Computed properties of SrRhZnAl2 (I4mm)

SrRhZnAl2 was modelled from SrPtZnAl2 (I4mm) by replacing Pt by Rh.

We optimised the atoms and lattice with plane-wave r2SCAN in our DFT code, keeping the symmetry. For comparison we relaxed it with the hybrid HSE06 (our DFT code), PBEsol (our DFT code) and the machine-learned potential PET-OMat-S.

Computing times, on virtual CPUs of a shared AMD EPYC server
Method | k-points | One run
r2SCAN (our DFT code) | 9×9×9 | 60 s on 1 CPU
PBEsol (our DFT code) | 9×9×9 | 35 s on 1 CPU
SCAN (VASP) | 9×9×9 | not given
r2SCAN-L (VASP) | 9×9×9 | not given
HSE06 (our DFT code) | 7×7×7 | 36 s on 4 CPUs
HSEsol (our DFT code) | 7×7×7 | 67 s on 2 CPUs
PET-OMat-S | n/a | under 1 s on 1 CPU
PBEsol+DMFT (w2dynamics) | 10×10×10 | not given
One run is the wall time to compute the 5-atom cell from scratch, at fixed geometry with those k-points, plus any analysis of its bands, orbitals and charges, which differs between methods. DMFT's k-points and times are for primitive cells, which can have fewer atoms, and one run covers its bands and all the iterations of its loop.

HSE06 tends to make a metal's bands too wide and its moments too large, so a GGA is often nearer to measurement. The density of states is a broadened average over interpolated bands, and can be 20% or more from the value at the Fermi level itself.

data_SrRhZnAl2
_symmetry_space_group_name_H-M 'I4mm'
_symmetry_Int_Tables_number 107
_cell_length_a 4.221
_cell_length_b 4.221
_cell_length_c 11.213
_cell_angle_alpha 90
_cell_angle_beta 90
_cell_angle_gamma 90
loop_
_atom_site_label
_atom_site_fract_x
_atom_site_fract_y
_atom_site_fract_z
Al1 0 0.5 0.2453
Zn1 0 0 0.3971
Sr1 0 0 0.9999
Rh1 0 0 0.6307

Property | r2SCAN | HSE06 | PBEsol | PET-OMat-S
Formation energy (eV/atom) | −0.524 | −0.535 | −0.467 | −0.481
Volume per atom (Å³) | 19.98 | 20.26 | 19.58 | 20.43
Bulk modulus (GPa) | n/a | 67 | 72 | 62
Density of states at E_F (states/eV per atom) | 0.51 | 0.48 | 0.53 | n/a
Shear modulus (GPa) | n/a | n/a | 35 | 25
Debye temperature from elasticity (K) | n/a | n/a | 316 | 270
Highest phonon at Γ (cm⁻¹) | 302 | 305 | 310 | 291

It has no band gap in r2SCAN, and the states at the Fermi level are mainly Al p and Rh d. It has none in HSE06 or HSEsol either. Dynamical mean-field theory (PBEsol+DMFT in w2dynamics; U = 4.5 eV and J = 0.67 eV on Rh d) describes the paramagnet at 600 K. Such results depend on U and J. The paramagnet is a Fermi liquid. It has a mass enhancement of 1.0 and no large unscreened d moment.

At 0 K, r2SCAN finds no imaginary vibration at the zone centre.